Relaxed structures: Nb8Mo6FeNi

Hydrostatic pressure was applied to Nb8Mo6FeNi. The atoms and the lattice relaxed at each pressure.

Nb8Mo6FeNi (Fmmm), relaxed in r2SCAN (VASP):
{"group": "Fmmm", "cell": {"a": 6.418, "b": 8.984, "c": 17.898}, "sites": [["Fe", "4b", 0, 0, 0.5], ["Mo", "8i", 0, 0, 0.2496], ["Mo", "16m", 0, 0.249, 0.1209], ["Nb", "8e", 0.25, 0.25, 0], ["Nb", "8f", 0.25, 0.25, 0.25], ["Nb", "16n", 0.2467, 0, 0.3781], ["Ni", "4a", 0, 0, 0]]}

Nb8Mo6FeNi (Fmmm), at 3 GPa, relaxed in r2SCAN (VASP):
{"group": "Fmmm", "cell": {"a": 6.39, "b": 8.944, "c": 17.82}, "sites": [["Fe", "4b", 0, 0, 0.5], ["Mo", "8i", 0, 0, 0.2496], ["Mo", "16m", 0, 0.249, 0.1209], ["Nb", "8e", 0.25, 0.25, 0], ["Nb", "8f", 0.25, 0.25, 0.25], ["Nb", "16n", 0.2467, 0, 0.3781], ["Ni", "4a", 0, 0, 0]]}

Nb8Mo6FeNi (Fmmm), at 3 GPa, relaxed in PBEsol (Quantum ESPRESSO):
{"group": "Fmmm", "cell": {"a": 6.339, "b": 8.87, "c": 17.666}, "sites": [["Fe", "4b", 0, 0, 0.5], ["Mo", "8i", 0, 0, 0.2495], ["Mo", "16m", 0, 0.2491, 0.1211], ["Nb", "8e", 0.25, 0.25, 0], ["Nb", "8f", 0.25, 0.25, 0.25], ["Nb", "16n", 0.2467, 0, 0.3782], ["Ni", "4a", 0, 0, 0]]}

Nb8Mo6FeNi (Fmmm), at 6 GPa, relaxed in r2SCAN (VASP):
{"group": "Fmmm", "cell": {"a": 6.363, "b": 8.906, "c": 17.745}, "sites": [["Fe", "4b", 0, 0, 0.5], ["Mo", "8i", 0, 0, 0.2495], ["Mo", "16m", 0, 0.249, 0.1209], ["Nb", "8e", 0.25, 0.25, 0], ["Nb", "8f", 0.25, 0.25, 0.25], ["Nb", "16n", 0.2468, 0, 0.3782], ["Ni", "4a", 0, 0, 0]]}

Nb8Mo6FeNi (Fmmm), at 6 GPa, relaxed in PBEsol (Quantum ESPRESSO):
{"group": "Fmmm", "cell": {"a": 6.313, "b": 8.833, "c": 17.596}, "sites": [["Fe", "4b", 0, 0, 0.5], ["Mo", "8i", 0, 0, 0.2494], ["Mo", "16m", 0, 0.249, 0.1211], ["Nb", "8e", 0.25, 0.25, 0], ["Nb", "8f", 0.25, 0.25, 0.25], ["Nb", "16n", 0.2467, 0, 0.3783], ["Ni", "4a", 0, 0, 0]]}

Nb8Mo6FeNi (Fmmm), at 9 GPa, relaxed in r2SCAN (VASP):
{"group": "Fmmm", "cell": {"a": 6.338, "b": 8.869, "c": 17.674}, "sites": [["Fe", "4b", 0, 0, 0.5], ["Mo", "8i", 0, 0, 0.2495], ["Mo", "16m", 0, 0.249, 0.1209], ["Nb", "8e", 0.25, 0.25, 0], ["Nb", "8f", 0.25, 0.25, 0.25], ["Nb", "16n", 0.2468, 0, 0.3783], ["Ni", "4a", 0, 0, 0]]}

Nb8Mo6FeNi (Fmmm), at 9 GPa, relaxed in PBEsol (Quantum ESPRESSO):
{"group": "Fmmm", "cell": {"a": 6.289, "b": 8.798, "c": 17.53}, "sites": [["Fe", "4b", 0, 0, 0.5], ["Mo", "8i", 0, 0, 0.2494], ["Mo", "16m", 0, 0.249, 0.1211], ["Nb", "8e", 0.25, 0.25, 0], ["Nb", "8f", 0.25, 0.25, 0.25], ["Nb", "16n", 0.2468, 0, 0.3783], ["Ni", "4a", 0, 0, 0]]}

Nb8Mo6FeNi (Fmmm), at 12 GPa, relaxed in r2SCAN (VASP):
{"group": "Fmmm", "cell": {"a": 6.314, "b": 8.835, "c": 17.608}, "sites": [["Fe", "4b", 0, 0, 0.5], ["Mo", "8i", 0, 0, 0.2495], ["Mo", "16m", 0, 0.2489, 0.1209], ["Nb", "8e", 0.25, 0.25, 0], ["Nb", "8f", 0.25, 0.25, 0.25], ["Nb", "16n", 0.2468, 0, 0.3783], ["Ni", "4a", 0, 0, 0]]}

Nb8Mo6FeNi (Fmmm), at 12 GPa, relaxed in PBEsol (Quantum ESPRESSO):
{"group": "Fmmm", "cell": {"a": 6.265, "b": 8.764, "c": 17.467}, "sites": [["Fe", "4b", 0, 0, 0.5], ["Mo", "8i", 0, 0, 0.2494], ["Mo", "16m", 0, 0.249, 0.1211], ["Nb", "8e", 0.25, 0.25, 0], ["Nb", "8f", 0.25, 0.25, 0.25], ["Nb", "16n", 0.2468, 0, 0.3784], ["Ni", "4a", 0, 0, 0]]}
